Relaxed structures: RhCo4

Films of RhCo4 with (010) faces were cut to different thicknesses. Each has the bulk's composition, and bare surfaces. The in-plane lattice was held at the bulk's, and all atoms relaxed.

The (010) surface of RhCo4 (Immm), 3.5 Å film, spin-polarized, relaxed in PBEsol (VASP):
10
Lattice="12.6231 0 0 0 2.5358 0 0 0 14.7436" pbc="T T F"
Rh 6.312 1.268 6.384
Co 3.71 1.268 6.571
Co 8.913 1.268 6.571
Co 1.287 1.268 6.721
Co 11.337 1.268 6.721
Co 5.025 0 8.023
Co 7.598 0 8.023
Co 2.602 0 8.172
Co 10.022 0 8.172
Rh 0 0 8.36

The (010) surface of RhCo4 (Immm), 5.2 Å film, spin-polarized, relaxed in PBEsol (VASP):
15
Lattice="12.6231 0 0 0 2.5358 0 0 0 16.4871" pbc="T T F"
Rh 6.312 1.268 6.457
Co 1.393 1.268 6.552
Co 3.76 1.268 6.585
Co 8.863 1.268 6.585
Co 11.23 1.268 6.552
Rh 0 0 8.244
Co 2.571 0 8.244
Co 5.02 0 8.244
Co 7.603 0 8.244
Co 10.052 0 8.244
Co 1.393 1.268 9.935
Co 3.76 1.268 9.902
Co 8.863 1.268 9.902
Co 11.23 1.268 9.935
Rh 6.312 1.268 10.03

The (010) surface of RhCo4 (Immm), 7.0 Å film, spin-polarized, relaxed in PBEsol (VASP):
20
Lattice="12.6231 0 0 0 2.5358 0 0 0 18.2307" pbc="T T F"
Co 1.423 1.268 6.549
Rh 6.312 1.268 6.509
Co 11.2 1.268 6.549
Co 3.763 1.268 6.606
Co 8.86 1.268 6.606
Rh 0 0 8.139
Co 2.569 0 8.238
Co 5.007 0 8.227
Co 7.616 0 8.227
Co 10.054 0 8.238
Co 1.305 1.268 10.004
Co 3.743 1.268 9.992
Co 8.88 1.268 9.992
Co 11.318 1.268 10.004
Rh 6.312 1.268 10.091
Co 2.549 0 11.624
Co 10.075 0 11.624
Rh 0 0 11.721
Co 4.889 0 11.681
Co 7.734 0 11.681
